Trigonal GeSb3 from first principles

GeSb3 was built from Sb (R-3m) by replacing 25% of the Sb by Ge in an ordered pattern.

Our DFT code relaxed the cell in r2SCAN, with our DFT code's soft PAW datasets, plane waves to 500 eV, Gaussian smearing of 0.1 eV. A copy was also relaxed with PBEsol (our DFT code), the machine-learned potential MACE-MPA-0 and MS0 (VASP).

Computing times, on virtual CPUs of a shared AMD EPYC server
Method | k-points | One run
r2SCAN (our DFT code) | 6×6×6 | 51 s on 1 CPU
PBEsol (our DFT code) | 6×6×6 | 30 s on 1 CPU
MS0 (VASP) | 6×6×6 | not given
HSEsol (our DFT code) | 5×5×5 | 55 s on 4 CPUs
HSE06 (our DFT code) | 5×5×5 | 95 s on 4 CPUs
MACE-MPA-0 | n/a | under 1 s on 1 CPU
One run is the wall time to compute the 8-atom cell from scratch, at fixed geometry with those k-points, plus any analysis of its bands, orbitals and charges, which differs between methods.

MS0 is the first meta-GGA “made simple”. The density of states is a broadened average over interpolated bands, and can be 20% or more from the value at the Fermi level itself.

Method | Formation energy (eV/atom) | Volume per atom (Å³) | Density of states within 0.4 eV of E_F (states/eV per atom)
r2SCAN | 0.112 | 28.94 | 0.33
PBEsol | 0.080 | 27.30 | 0.40
MACE-MPA-0 | 0.081 | 30.05 | n/a
MS0 | 0.089 | 26.61 | 0.42

It has no band gap in r2SCAN, and the states at the Fermi level are mainly Sb p. It has none in HSEsol or HSE06 either. With 7×7×7 k-points in place of 6×6×6, r2SCAN gives a density of states within 0.4 eV of E_F of 0.37 states/eV per atom.

At 0 K, r2SCAN finds no imaginary vibration at the zone centre, though PBEsol finds almost no stiffness against one strain. In r2SCAN it is unstable against its elements.

data_GeSb3
_symmetry_space_group_name_H-M 'R-3m'
_symmetry_Int_Tables_number 166
_cell_length_a 8.311
_cell_length_b 8.311
_cell_length_c 11.611
_cell_angle_alpha 90
_cell_angle_beta 90
_cell_angle_gamma 120
loop_
_atom_site_label
_atom_site_fract_x
_atom_site_fract_y
_atom_site_fract_z
Sb1 0.1725 0.345 0.0612
Ge1 0 0 0.2676